RbTeS2 (P1)

RbTeS2 was modelled from RbSeS2 (P1) by replacing Se by Te.

How was it computed?
We optimised the atoms and lattice with plane-wave PBEsol in our DFT code. For comparison we relaxed it with the hybrid HSE06 (our DFT code) and r2SCAN (our DFT code).

Computing times, on virtual CPUs of a shared Intel Xeon server
Method | k-points | One run
PBEsol (our DFT code) | 4×4×4 | 2 min on 1 CPU
r2SCAN (our DFT code) | 4×4×4 | 50 s on 1 CPU
MGGAC (VASP) | 4×4×4 | not given
DD-PBE0 (VASP) | 3×2×2 | not given
HSE06 (our DFT code) | 3×3×3 | 3 min on 1 CPU
HSE06 (VASP) | 3×3×3 | not given
One run is the wall time to compute the 8-atom cell from scratch, at fixed geometry with those k-points, plus any analysis of its bands, orbitals and charges, which differs between methods. One run of DD-PBE0 (VASP) leaves out the run for its permittivity. Semilocal runs correct the energies, forces and stresses of HSE06 (our DFT code) and HSE06 (VASP) for a coarse k-mesh, and a single run's time leaves them out.

Spin-orbit coupling is left out of the properties listed below, though the crystal holds Te. The formation energy's elemental references include the S8 molecule. The HSE06 k-mesh is coarse, which can put its gap about 0.05 eV off.

What does the calculation predict?
Property | PBEsol | HSE06 | r2SCAN
Band gap (eV) | 1.21 | 2.14 | 1.38
Formation energy (eV/atom) | −0.511 | −0.526 | −0.602
Volume per atom (Å³) | 32.08 | 35.12 | 33.44
Mean static permittivity | 17.5 | n/a | 20.9
Bulk modulus (GPa) | 15 | 12 | 16

In PBEsol the gap is nearly direct; the valence edge is mainly S p and Te p; the conduction edge is mainly S p and Te p. The machine-learned potential MACE-MPA-0 has no result, as it relaxes the crystal to another structure.

What is known of its stability?
At 0 K, PBEsol finds no imaginary vibration at the zone centre.

Where are the atoms?
data_RbTeS2
_symmetry_space_group_name_H-M 'P1'
_symmetry_Int_Tables_number 1
_cell_length_a 6.089
_cell_length_b 6.214
_cell_length_c 7.327
_cell_angle_alpha 87.18
_cell_angle_beta 76.25
_cell_angle_gamma 72.44
loop_
_atom_site_label
_atom_site_fract_x
_atom_site_fract_y
_atom_site_fract_z
S1 0.1165 0.4859 0.1452
S2 0.2238 0.2803 0.3621
S3 0.4946 0.9971 0.7263
S4 0.6346 0.7481 0.9035
Te1 0.5016 0.4042 0.8566
Te2 0.8782 0.137 0.5235
Rb1 0.0024 0.0272 0.0166
Rb2 0.4718 0.6809 0.3788